Relaxed structures: Ta2Pd

Shear strain was applied to Ta2Pd between [001] and [100]. The strain is the decrease of the right angle between them, in hundredths of a radian. Only the atoms relaxed in the strained cells.

Ta2Pd (P4/nmm), relaxed in r2SCAN+D3(BJ):
{"group": "P4/nmm", "origin": 2, "cell": {"a": 3.273, "c": 9.338}, "sites": [["Pd", "2c", 0.25, 0.25, 0.5848], ["Ta", "2c", 0.25, 0.25, 0.2659], ["Ta", "2c", 0.25, 0.25, 0.9146]]}

Ta2Pd (P4/nmm), relaxed in HSE06:
{"group": "P4/nmm", "origin": 2, "cell": {"a": 3.278, "c": 9.449}, "sites": [["Pd", "2c", 0.25, 0.25, 0.586], ["Ta", "2c", 0.25, 0.25, 0.266], ["Ta", "2c", 0.25, 0.25, 0.9145]]}

Ta2Pd (P4/nmm), relaxed in HSEsol+SOC:
{"group": "P4/nmm", "origin": 2, "cell": {"a": 3.256, "c": 9.35}, "sites": [["Pd", "2c", 0.25, 0.25, 0.5851], ["Ta", "2c", 0.25, 0.25, 0.267], ["Ta", "2c", 0.25, 0.25, 0.9144]]}

Ta2Pd (P4/nmm), +0.75% shear strain between [001] and [100], relaxed in r2SCAN:
{"group": "P2_1/m", "cell": {"a": 3.287, "b": 3.287, "c": 9.391, "beta": 90.43}, "sites": [["Pd", "2e", 0.25, 0.75, 0.5854], ["Ta", "2e", 0.2493, 0.75, 0.2656], ["Ta", "2e", 0.2503, 0.75, 0.9147]]}

Ta2Pd (P4/nmm), +0.75% shear strain between [001] and [100], relaxed in PBEsol:
{"group": "P2_1/m", "cell": {"a": 3.273, "b": 3.273, "c": 9.29, "beta": 90.43}, "sites": [["Pd", "2e", 0.25, 0.75, 0.5845], ["Ta", "2e", 0.2493, 0.75, 0.2663], ["Ta", "2e", 0.2501, 0.75, 0.9149]]}

Ta2Pd (P4/nmm), +0.75% shear strain between [001] and [100], relaxed in r2SCAN+D3(BJ):
{"group": "P2_1/m", "cell": {"a": 3.273, "b": 3.273, "c": 9.339, "beta": 90.43}, "sites": [["Pd", "2e", 0.25, 0.75, 0.5848], ["Ta", "2e", 0.2493, 0.75, 0.2659], ["Ta", "2e", 0.2503, 0.75, 0.9146]]}

Ta2Pd (P4/nmm), +0.75% shear strain between [001] and [100], relaxed in HSE06:
{"group": "P2_1/m", "cell": {"a": 3.278, "b": 3.278, "c": 9.447, "beta": 90.43}, "sites": [["Pd", "2e", 0.2498, 0.75, 0.5859], ["Ta", "2e", 0.2496, 0.75, 0.266], ["Ta", "2e", 0.2503, 0.75, 0.9145]]}

Ta2Pd (P4/nmm), +0.75% shear strain between [001] and [100], relaxed in HSEsol+SOC:
{"group": "P2_1/m", "cell": {"a": 3.256, "b": 3.256, "c": 9.349, "beta": 90.43}, "sites": [["Pd", "2e", 0.2499, 0.75, 0.5851], ["Ta", "2e", 0.2494, 0.75, 0.267], ["Ta", "2e", 0.2503, 0.75, 0.9144]]}

Ta2Pd (P4/nmm), +1.5% shear strain between [001] and [100], relaxed in r2SCAN:
{"group": "P2_1/m", "cell": {"a": 3.287, "b": 3.287, "c": 9.391, "beta": 90.86}, "sites": [["Pd", "2e", 0.2499, 0.75, 0.5854], ["Ta", "2e", 0.2485, 0.75, 0.2657], ["Ta", "2e", 0.2506, 0.75, 0.9147]]}

Ta2Pd (P4/nmm), +1.5% shear strain between [001] and [100], relaxed in PBEsol:
{"group": "P2_1/m", "cell": {"a": 3.274, "b": 3.273, "c": 9.29, "beta": 90.86}, "sites": [["Pd", "2e", 0.25, 0.75, 0.5845], ["Ta", "2e", 0.2486, 0.75, 0.2663], ["Ta", "2e", 0.2503, 0.75, 0.9149]]}

Ta2Pd (P4/nmm), +1.5% shear strain between [001] and [100], relaxed in r2SCAN+D3(BJ):
{"group": "P2_1/m", "cell": {"a": 3.273, "b": 3.273, "c": 9.34, "beta": 90.86}, "sites": [["Pd", "2e", 0.25, 0.75, 0.5848], ["Ta", "2e", 0.2485, 0.75, 0.2659], ["Ta", "2e", 0.2505, 0.75, 0.9146]]}

Ta2Pd (P4/nmm), +1.5% shear strain between [001] and [100], relaxed in HSE06:
{"group": "P2_1/m", "cell": {"a": 3.278, "b": 3.278, "c": 9.447, "beta": 90.86}, "sites": [["Pd", "2e", 0.2497, 0.75, 0.586], ["Ta", "2e", 0.249, 0.75, 0.2659], ["Ta", "2e", 0.2506, 0.75, 0.9145]]}

Ta2Pd (P4/nmm), +1.5% shear strain between [001] and [100], relaxed in HSEsol+SOC:
{"group": "P2_1/m", "cell": {"a": 3.256, "b": 3.256, "c": 9.349, "beta": 90.86}, "sites": [["Pd", "2e", 0.2499, 0.75, 0.5851], ["Ta", "2e", 0.2488, 0.75, 0.2669], ["Ta", "2e", 0.2506, 0.75, 0.9144]]}

Ta2Pd (P4/nmm), +2.25% shear strain between [001] and [100], relaxed in r2SCAN:
{"group": "P2_1/m", "cell": {"a": 3.287, "b": 3.287, "c": 9.391, "beta": 91.29}, "sites": [["Pd", "2e", 0.2499, 0.75, 0.5854], ["Ta", "2e", 0.2478, 0.75, 0.2657], ["Ta", "2e", 0.2509, 0.75, 0.9147]]}

Ta2Pd (P4/nmm), +2.25% shear strain between [001] and [100], relaxed in PBEsol:
{"group": "P2_1/m", "cell": {"a": 3.274, "b": 3.273, "c": 9.29, "beta": 91.29}, "sites": [["Pd", "2e", 0.25, 0.75, 0.5845], ["Ta", "2e", 0.2478, 0.75, 0.2663], ["Ta", "2e", 0.2504, 0.75, 0.9149]]}

Ta2Pd (P4/nmm), +2.25% shear strain between [001] and [100], relaxed in r2SCAN+D3(BJ):
{"group": "P2_1/m", "cell": {"a": 3.273, "b": 3.273, "c": 9.34, "beta": 91.29}, "sites": [["Pd", "2e", 0.25, 0.75, 0.5848], ["Ta", "2e", 0.2478, 0.75, 0.2659], ["Ta", "2e", 0.2508, 0.75, 0.9146]]}

Ta2Pd (P4/nmm), +2.25% shear strain between [001] and [100], relaxed in HSE06:
{"group": "P2_1/m", "cell": {"a": 3.278, "b": 3.278, "c": 9.447, "beta": 91.29}, "sites": [["Pd", "2e", 0.2496, 0.75, 0.586], ["Ta", "2e", 0.2483, 0.75, 0.2659], ["Ta", "2e", 0.251, 0.75, 0.9145]]}

Ta2Pd (P4/nmm), +2.25% shear strain between [001] and [100], relaxed in HSEsol+SOC:
{"group": "P2_1/m", "cell": {"a": 3.256, "b": 3.256, "c": 9.349, "beta": 91.29}, "sites": [["Pd", "2e", 0.2498, 0.75, 0.5851], ["Ta", "2e", 0.2482, 0.75, 0.267], ["Ta", "2e", 0.2509, 0.75, 0.9144]]}
